Relaxed structures: GaBN2

In GaBN2, every Ga atom was replaced by Al, Sc or In. Each began in the structure of GaBN2, and the atoms and the lattice relaxed within its symmetry.

GaBN2 (P3m1), unstable to distortion according to a learned potential, relaxed in rev-vdW-DF2 (VASP):
{"group": "P3m1", "cell": {"a": 2.876, "c": 7.225}, "sites": [["B", "1b", "1/3", "2/3", 0.1311], ["Ga", "1c", "2/3", "1/3", 0.6554], ["N", "1a", 0, 0, 0.1276], ["N", "1a", 0, 0, 0.5859]]}

AlBN2 (P-6m2), unstable to distortion according to a learned potential, relaxed in r2SCAN+rVV10 (VASP):
{"group": "P-6m2", "cell": {"a": 2.859, "c": 7.368}, "sites": [["Al", "1d", "1/3", "2/3", 0.5], ["B", "1a", 0, 0, 0], ["N", "1e", "2/3", "1/3", 0], ["N", "1f", "2/3", "1/3", 0.5]]}

ScBN2 (P3m1), unstable to distortion according to a learned potential, relaxed in r2SCAN+rVV10 (VASP):
{"group": "P3m1", "cell": {"a": 2.827, "c": 6.021}, "sites": [["B", "1b", "1/3", "2/3", 0.1289], ["N", "1a", 0, 0, 0.1071], ["N", "1a", 0, 0, 0.5497], ["Sc", "1c", "2/3", "1/3", 0.7143]]}

ScBN2 (P3m1), unstable to distortion according to a learned potential, relaxed in rev-vdW-DF2 (VASP):
{"group": "P3m1", "cell": {"a": 2.828, "c": 6.03}, "sites": [["B", "1b", "1/3", "2/3", 0.125], ["N", "1a", 0, 0, 0.1076], ["N", "1a", 0, 0, 0.5503], ["Sc", "1c", "2/3", "1/3", 0.7171]]}

InBN2 (P3m1), unstable to distortion according to a learned potential, relaxed in r2SCAN+rVV10 (VASP):
{"group": "P3m1", "cell": {"a": 2.694, "c": 8.245}, "sites": [["B", "1b", "1/3", "2/3", 0.1455], ["In", "1c", "2/3", "1/3", 0.7022], ["N", "1a", 0, 0, 0.1413], ["N", "1a", 0, 0, 0.511]]}

InBN2 (P3m1), unstable to distortion according to a learned potential, relaxed in rev-vdW-DF2 (VASP):
{"group": "P3m1", "cell": {"a": 2.69, "c": 8.297}, "sites": [["B", "1b", "1/3", "2/3", 0.1442], ["In", "1c", "2/3", "1/3", 0.7074], ["N", "1a", 0, 0, 0.1404], ["N", "1a", 0, 0, 0.508]]}

AlBN2 (P-6m2), held on the lattice of GaBN2, relaxed in r2SCAN+rVV10 (VASP):
{"group": "P-6m2", "cell": {"a": 2.867, "c": 7.147}, "sites": [["Al", "1d", "1/3", "2/3", 0.5], ["B", "1a", 0, 0, 0], ["N", "1e", "2/3", "1/3", 0], ["N", "1f", "2/3", "1/3", 0.5]]}

AlBN2 (started in P-6m2), held on the lattice of GaBN2, relaxed in rev-vdW-DF2 (VASP):
{"group": "P3m1", "cell": {"a": 2.876, "c": 7.225}, "sites": [["Al", "1c", "2/3", "1/3", 0.625], ["B", "1b", "1/3", "2/3", 0.1249], ["N", "1a", 0, 0, 0.1249], ["N", "1a", 0, 0, 0.6251]]}
